Tetragonal Cs2InAlBr4Cl2 from first principles

Cs2InAlBr4Cl2 was derived from Cs2InAlBr6 (Fm-3m) by replacing 33.3% of the Br by Cl in an ordered pattern.

How was it computed?
Structure relaxed by PBEsol in the program GPAW. Also run on that structure: the hybrid HSE06 (VASP). Relaxed separately: the machine-learned potential SevenNet-0+D3(BJ).

Computing times, on virtual CPUs of a shared server
Method | k-points | One run
PBEsol (GPAW) | 4×4×4 | 2.7 min on 2 CPUs
HSE06 (VASP) | 2×2×2 | not given
SevenNet-0+D3(BJ) | n/a | under 1 s on 1 CPU
One run is the wall time to compute the 10-atom cell from scratch, at fixed geometry with those k-points, plus any analysis of its bands, orbitals and charges, which differs between methods.

The formation energy's elemental references include the Br2 molecule. In PBEsol, the valence edge lies off the points of symmetry and was only roughly located, which at times puts the hole mass 10% or more off.

Where are the atoms?
Tetragonal, I4/mmm (No. 139), with a = 7.901 Å, c = 10.562 Å
Al 2a (0, 0, 0)
Br 8h (0.227, 0.227, 0)
Cl 4e (0, 0, 0.2183)
In 2b (0, 0, 1/2)
Cs 4d (0, 1/2, 1/4)

Al has 4 Br at 2.53 and 2 Cl at 2.31 Å; In has 4 Br at 3.06 and 2 Cl at 2.98 Å.

What does the calculation predict?
Property | Method and value
Band gap (eV) | PBEsol gives 1.96, HSE06 gives 2.72
Formation energy (eV/atom) | PBEsol gives −1.529, SevenNet-0+D3(BJ) gives −1.641
Volume per atom (Å³) | PBEsol gives 32.97, SevenNet-0+D3(BJ) gives 33.95
Harmonic-mean electron mass (m_e) | PBEsol gives 0.346
Harmonic-mean hole mass (m_e) | PBEsol gives 0.69

In PBEsol the gap is indirect; the valence edge is mainly Br p and In s; the conduction edge is mainly Al s and In p. In Quantum ESPRESSO, PBEsol gives a harmonic-mean hole mass of 0.75 m_e. PBE in the program VASP disagrees on the harmonic-mean hole mass, giving 0.88 m_e. mBJ in the program VASP has no result, as it failed a test of convergence.

What is known of its stability?
At 0 K, PBEsol finds a vibration that is very soft or unstable.